Relaxed structures: Pt7Ge

In Pt7Ge, every Ge atom was replaced by Si or Pb. Each began in the structure of Pt7Ge, and the atoms and the lattice relaxed within its symmetry.

Pt7Ge (Fm-3m), relaxed in WC (Quantum ESPRESSO):
{"group": "Fm-3m", "cell": {"a": 7.854}, "sites": [["Ge", "4b", 0, 0, 0.5], ["Pt", "4a", 0, 0, 0], ["Pt", "24d", 0, 0.25, 0.25]]}

Pt7Ge (Fm-3m), relaxed in OFR2 (VASP):
{"group": "Fm-3m", "cell": {"a": 7.848}, "sites": [["Ge", "4b", 0, 0, 0.5], ["Pt", "4a", 0, 0, 0], ["Pt", "24d", 0, 0.25, 0.25]]}

Pt7Ge (Fm-3m), relaxed in SCAN (VASP):
{"group": "Fm-3m", "cell": {"a": 7.791}, "sites": [["Ge", "4b", 0, 0, 0.5], ["Pt", "4a", 0, 0, 0], ["Pt", "24d", 0, 0.25, 0.25]]}

Pt7Si (Fm-3m), unstable to distortion according to a learned potential, relaxed in OFR2 (VASP):
{"group": "Fm-3m", "cell": {"a": 7.803}, "sites": [["Pt", "4a", 0, 0, 0], ["Pt", "24d", 0, 0.25, 0.25], ["Si", "4b", 0, 0, 0.5]]}

Pt7Si (Fm-3m), unstable to distortion according to a learned potential, relaxed in SCAN (VASP):
{"group": "Fm-3m", "cell": {"a": 7.739}, "sites": [["Pt", "4a", 0, 0, 0], ["Pt", "24d", 0, 0.25, 0.25], ["Si", "4b", 0, 0, 0.5]]}

Pt7Pb (Fm-3m), relaxed in PBEsol (GPAW):
{"group": "Fm-3m", "cell": {"a": 7.984}, "sites": [["Pb", "4b", 0, 0, 0.5], ["Pt", "4a", 0, 0, 0], ["Pt", "24d", 0, 0.25, 0.25]]}

Pt7Pb (Fm-3m), relaxed in WC (Quantum ESPRESSO):
{"group": "Fm-3m", "cell": {"a": 8.002}, "sites": [["Pb", "4b", 0, 0, 0.5], ["Pt", "4a", 0, 0, 0], ["Pt", "24d", 0, 0.25, 0.25]]}

Pt7Pb (Fm-3m), relaxed in OFR2 (VASP):
{"group": "Fm-3m", "cell": {"a": 7.998}, "sites": [["Pb", "4b", 0, 0, 0.5], ["Pt", "4a", 0, 0, 0], ["Pt", "24d", 0, 0.25, 0.25]]}

Pt7Pb (Fm-3m), relaxed in SCAN (VASP):
{"group": "Fm-3m", "cell": {"a": 7.951}, "sites": [["Pb", "4b", 0, 0, 0.5], ["Pt", "4a", 0, 0, 0], ["Pt", "24d", 0, 0.25, 0.25]]}

Pt7Pb (Fm-3m), held on the lattice of Pt7Ge, relaxed in r2SCAN (VASP):
{"group": "Fm-3m", "cell": {"a": 7.881}, "sites": [["Pb", "4b", 0, 0, 0.5], ["Pt", "4a", 0, 0, 0], ["Pt", "24d", 0, 0.25, 0.25]]}

Pt7Pb (Fm-3m), held on the lattice of Pt7Ge, relaxed in PBEsol (GPAW):
{"group": "Fm-3m", "cell": {"a": 7.837}, "sites": [["Pb", "4b", 0, 0, 0.5], ["Pt", "4a", 0, 0, 0], ["Pt", "24d", 0, 0.25, 0.25]]}

Pt7Pb (Fm-3m), held on the lattice of Pt7Ge, relaxed in OFR2 (VASP):
{"group": "Fm-3m", "cell": {"a": 7.848}, "sites": [["Pb", "4b", 0, 0, 0.5], ["Pt", "4a", 0, 0, 0], ["Pt", "24d", 0, 0.25, 0.25]]}

Pt7Pb (Fm-3m), held on the lattice of Pt7Ge, relaxed in SCAN (VASP):
{"group": "Fm-3m", "cell": {"a": 7.791}, "sites": [["Pb", "4b", 0, 0, 0.5], ["Pt", "4a", 0, 0, 0], ["Pt", "24d", 0, 0.25, 0.25]]}
